Relaxed structures: LiRuGa4

One point defect at a time was put into LiRuGa4: Li vacancy; Ga vacancy. The perfect cell has 24 atoms. Its lattice was held, and the atoms relaxed.

A neutral Li vacancy in LiRuGa4 (P4/mmm), 24-atom cell, relaxed in PBE (VASP):
{"group": "I4/mmm", "cell": {"a": 8.817, "c": 10.747}, "sites": [["Ga", "16n", 0, 0.2412, 0.1224], ["Ga", "16n", 0, 0.2524, 0.3715], ["Li", "2b", 0, 0, 0.5], ["Li", "4c", 0, 0.5, 0], ["Ru", "4d", 0, 0.5, 0.25], ["Ru", "4e", 0, 0, 0.2539]]}

A neutral Ga vacancy in LiRuGa4 (P4/mmm), 24-atom cell, relaxed in PBE (VASP):
23
Lattice="0 6.2343 5.3737 -6.2343 0 -5.3737 0 -6.2343 5.3737" pbc="T T T"
Ga -4.693 -1.562 -1.418
Li -6.162 0.072 -0.094
Li -3.189 3.045 -0.094
Ga -1.559 -1.559 1.166
Ga -4.66 -1.56 1.303
Ga -1.558 1.543 1.303
Ga -4.676 1.559 1.345
Ga -4.691 4.677 1.303
Ru -2.981 -2.981 2.631
Ru -0.136 -0.136 2.631
Ru -3.113 3.121 2.628
Ga -4.676 -4.676 2.661
Ga -4.676 1.559 3.886
Ga -1.556 -4.659 3.956
Ga -4.659 -1.556 3.956
Ga -1.562 1.542 3.956
Ga -1.559 4.676 3.962
Ga -1.559 -1.559 4.091
Li -6.157 0.077 5.352
Li -3.194 3.04 5.352
Ga -1.559 -1.559 6.671
Ga -1.56 1.574 6.676
Ru -0.004 -0.004 8.001
